Relaxed structures: YHg

Biaxial strain was applied to YHg in the (001) plane. Positive strain is tensile. The atoms and the rest of the lattice relaxed, so that the only stress is the imposed one.

YHg (Pm-3m), relaxed in rSCAN (VASP):
{"group": "Pm-3m", "cell": {"a": 3.709}, "sites": [["Hg", "1a", 0, 0, 0], ["Y", "1b", 0.5, 0.5, 0.5]]}

YHg (Pm-3m), relaxed in vdW-DF-cx (SIESTA):
{"group": "Pm-3m", "cell": {"a": 3.644}, "sites": [["Hg", "1a", 0, 0, 0], ["Y", "1b", 0.5, 0.5, 0.5]]}

YHg (Pm-3m), -2% biaxial strain in the (001) plane, relaxed in r2SCAN (VASP):
{"group": "P4/mmm", "cell": {"a": 3.632, "c": 3.804}, "sites": [["Hg", "1a", 0, 0, 0], ["Y", "1d", 0.5, 0.5, 0.5]]}

YHg (Pm-3m), -2% biaxial strain in the (001) plane, relaxed in PBEsol (VASP):
{"group": "P4/mmm", "cell": {"a": 3.593, "c": 3.768}, "sites": [["Hg", "1a", 0, 0, 0], ["Y", "1d", 0.5, 0.5, 0.5]]}

YHg (Pm-3m), -2% biaxial strain in the (001) plane, relaxed in rSCAN (VASP):
{"group": "P4/mmm", "cell": {"a": 3.634, "c": 3.805}, "sites": [["Hg", "1a", 0, 0, 0], ["Y", "1d", 0.5, 0.5, 0.5]]}

YHg (Pm-3m), -2% biaxial strain in the (001) plane, relaxed in vdW-DF-cx (SIESTA):
{"group": "P4/mmm", "cell": {"a": 3.572, "c": 3.754}, "sites": [["Hg", "1a", 0, 0, 0], ["Y", "1d", 0.5, 0.5, 0.5]]}

YHg (Pm-3m), -1% biaxial strain in the (001) plane, relaxed in r2SCAN (VASP):
{"group": "P4/mmm", "cell": {"a": 3.669, "c": 3.751}, "sites": [["Hg", "1a", 0, 0, 0], ["Y", "1d", 0.5, 0.5, 0.5]]}

YHg (Pm-3m), -1% biaxial strain in the (001) plane, relaxed in PBEsol (VASP):
{"group": "P4/mmm", "cell": {"a": 3.63, "c": 3.714}, "sites": [["Hg", "1a", 0, 0, 0], ["Y", "1d", 0.5, 0.5, 0.5]]}

YHg (Pm-3m), -1% biaxial strain in the (001) plane, relaxed in rSCAN (VASP):
{"group": "P4/mmm", "cell": {"a": 3.671, "c": 3.754}, "sites": [["Hg", "1a", 0, 0, 0], ["Y", "1d", 0.5, 0.5, 0.5]]}

YHg (Pm-3m), -1% biaxial strain in the (001) plane, relaxed in vdW-DF-cx (SIESTA):
{"group": "P4/mmm", "cell": {"a": 3.608, "c": 3.695}, "sites": [["Hg", "1a", 0, 0, 0], ["Y", "1d", 0.5, 0.5, 0.5]]}

YHg (Pm-3m), +1% biaxial strain in the (001) plane, relaxed in r2SCAN (VASP):
{"group": "P4/mmm", "cell": {"a": 3.743, "c": 3.665}, "sites": [["Hg", "1a", 0, 0, 0], ["Y", "1d", 0.5, 0.5, 0.5]]}

YHg (Pm-3m), +1% biaxial strain in the (001) plane, relaxed in PBEsol (VASP):
{"group": "P4/mmm", "cell": {"a": 3.703, "c": 3.621}, "sites": [["Hg", "1a", 0, 0, 0], ["Y", "1d", 0.5, 0.5, 0.5]]}

YHg (Pm-3m), +1% biaxial strain in the (001) plane, relaxed in rSCAN (VASP):
{"group": "P4/mmm", "cell": {"a": 3.746, "c": 3.666}, "sites": [["Hg", "1a", 0, 0, 0], ["Y", "1d", 0.5, 0.5, 0.5]]}

YHg (Pm-3m), +1% biaxial strain in the (001) plane, relaxed in vdW-DF-cx (SIESTA):
{"group": "P4/mmm", "cell": {"a": 3.681, "c": 3.592}, "sites": [["Hg", "1a", 0, 0, 0], ["Y", "1d", 0.5, 0.5, 0.5]]}

YHg (Pm-3m), +2% biaxial strain in the (001) plane, relaxed in r2SCAN (VASP):
{"group": "P4/mmm", "cell": {"a": 3.781, "c": 3.624}, "sites": [["Hg", "1a", 0, 0, 0], ["Y", "1d", 0.5, 0.5, 0.5]]}

YHg (Pm-3m), +2% biaxial strain in the (001) plane, relaxed in PBEsol (VASP):
{"group": "P4/mmm", "cell": {"a": 3.74, "c": 3.575}, "sites": [["Hg", "1a", 0, 0, 0], ["Y", "1d", 0.5, 0.5, 0.5]]}

YHg (Pm-3m), +2% biaxial strain in the (001) plane, relaxed in LDA (GPAW):
{"group": "P4/mmm", "cell": {"a": 3.698, "c": 3.527}, "sites": [["Hg", "1a", 0, 0, 0], ["Y", "1d", 0.5, 0.5, 0.5]]}

YHg (Pm-3m), +2% biaxial strain in the (001) plane, relaxed in rSCAN (VASP):
{"group": "P4/mmm", "cell": {"a": 3.783, "c": 3.626}, "sites": [["Hg", "1a", 0, 0, 0], ["Y", "1d", 0.5, 0.5, 0.5]]}

YHg (Pm-3m), +2% biaxial strain in the (001) plane, relaxed in vdW-DF-cx (SIESTA):
{"group": "P4/mmm", "cell": {"a": 3.717, "c": 3.538}, "sites": [["Hg", "1a", 0, 0, 0], ["Y", "1d", 0.5, 0.5, 0.5]]}

YHg (Pm-3m), +2% biaxial strain in the (001) plane, other dimensions held, relaxed in r2SCAN (VASP):
{"group": "P4/mmm", "cell": {"a": 3.781, "c": 3.706}, "sites": [["Hg", "1a", 0, 0, 0], ["Y", "1d", 0.5, 0.5, 0.5]]}

YHg (Pm-3m), +2% biaxial strain in the (001) plane, other dimensions held, relaxed in PBEsol (VASP):
{"group": "P4/mmm", "cell": {"a": 3.74, "c": 3.667}, "sites": [["Hg", "1a", 0, 0, 0], ["Y", "1d", 0.5, 0.5, 0.5]]}

YHg (Pm-3m), +2% biaxial strain in the (001) plane, other dimensions held, relaxed in rSCAN (VASP):
{"group": "P4/mmm", "cell": {"a": 3.783, "c": 3.709}, "sites": [["Hg", "1a", 0, 0, 0], ["Y", "1d", 0.5, 0.5, 0.5]]}

YHg (Pm-3m), +2% biaxial strain in the (001) plane, other dimensions held, relaxed in vdW-DF-cx (SIESTA):
{"group": "P4/mmm", "cell": {"a": 3.717, "c": 3.644}, "sites": [["Hg", "1a", 0, 0, 0], ["Y", "1d", 0.5, 0.5, 0.5]]}
